Relaxed structures: Cu4O3

Biaxial strain was applied to Cu4O3 in the (110) plane. Positive strain is tensile. The atoms and the rest of the lattice relaxed, so that the only stress is the imposed one.

Cu4O3 (I41/amd), spin-polarized, relaxed in r2SCAN:
{"group": "I4_1/amd", "origin": 2, "cell": {"a": 5.803, "c": 9.846}, "sites": [["Cu", "8c", 0, 0, 0], ["Cu", "8d", 0, 0, 0.5], ["O", "4b", 0, 0.25, 0.375], ["O", "8e", 0, 0.25, 0.1129]]}

Cu4O3 (I41/amd), -0.8% biaxial strain in the (110) plane, spin-polarized, relaxed in r2SCAN:
{"group": "Fddd", "origin": 2, "cell": {"a": 8.142, "b": 8.325, "c": 9.766}, "sites": [["Cu", "16c", 0, 0, 0], ["Cu", "16d", 0, 0, 0.5], ["O", "8a", 0.125, 0.125, 0.125], ["O", "16g", 0.125, 0.125, 0.3875]]}

Cu4O3 (I41/amd), -0.8% biaxial strain in the (110) plane, spin-polarized, relaxed in PBEsol (doubtful):
{"group": "Fddd", "origin": 2, "cell": {"a": 8.157, "b": 8.342, "c": 9.644}, "sites": [["Cu", "16c", 0, 0, 0], ["Cu", "16d", 0, 0, 0.5], ["O", "8a", 0.125, 0.125, 0.125], ["O", "16g", 0.125, 0.125, 0.3878]]}

Cu4O3 (I41/amd), -1.6% biaxial strain in the (110) plane, spin-polarized, relaxed in r2SCAN:
{"group": "Fddd", "origin": 2, "cell": {"a": 8.076, "b": 8.443, "c": 9.688}, "sites": [["Cu", "16c", 0, 0, 0], ["Cu", "16d", 0, 0, 0.5], ["O", "8a", 0.125, 0.125, 0.125], ["O", "16g", 0.125, 0.125, 0.388]]}

Cu4O3 (I41/amd), -1.6% biaxial strain in the (110) plane, spin-polarized, relaxed in PBEsol (doubtful):
{"group": "Fddd", "origin": 2, "cell": {"a": 8.091, "b": 8.462, "c": 9.566}, "sites": [["Cu", "16c", 0, 0, 0], ["Cu", "16d", 0, 0, 0.5], ["O", "8a", 0.125, 0.125, 0.125], ["O", "16g", 0.125, 0.125, 0.3882]]}

Cu4O3 (I41/amd), -2.4% biaxial strain in the (110) plane, spin-polarized, relaxed in r2SCAN:
{"group": "Fddd", "origin": 2, "cell": {"a": 8.01, "b": 8.561, "c": 9.609}, "sites": [["Cu", "16c", 0, 0, 0], ["Cu", "16d", 0, 0, 0.5], ["O", "8a", 0.125, 0.125, 0.125], ["O", "16g", 0.125, 0.125, 0.3884]]}

Cu4O3 (I41/amd), -2.4% biaxial strain in the (110) plane, spin-polarized, relaxed in PBEsol (doubtful):
{"group": "Fddd", "origin": 2, "cell": {"a": 8.025, "b": 8.582, "c": 9.489}, "sites": [["Cu", "16c", 0, 0, 0], ["Cu", "16d", 0, 0, 0.5], ["O", "8a", 0.125, 0.125, 0.125], ["O", "16g", 0.125, 0.125, 0.3886]]}

Cu4O3 (I41/amd), -2.4% biaxial strain in the (110) plane, other dimensions held, spin-polarized, relaxed in r2SCAN:
{"group": "Fddd", "origin": 2, "cell": {"a": 8.01, "b": 8.207, "c": 9.609}, "sites": [["Cu", "16c", 0, 0, 0], ["Cu", "16d", 0, 0, 0.5], ["O", "8a", 0.125, 0.125, 0.125], ["O", "16g", 0.125, 0.125, 0.3868]]}

Cu4O3 (I41/amd), -2.4% biaxial strain in the (110) plane, other dimensions held, spin-polarized, relaxed in PBEsol (doubtful):
{"group": "Fddd", "origin": 2, "cell": {"a": 8.025, "b": 8.222, "c": 9.489}, "sites": [["Cu", "16c", 0, 0, 0], ["Cu", "16d", 0, 0, 0.5], ["O", "8a", 0.125, 0.125, 0.125], ["O", "16g", 0.125, 0.125, 0.3869]]}
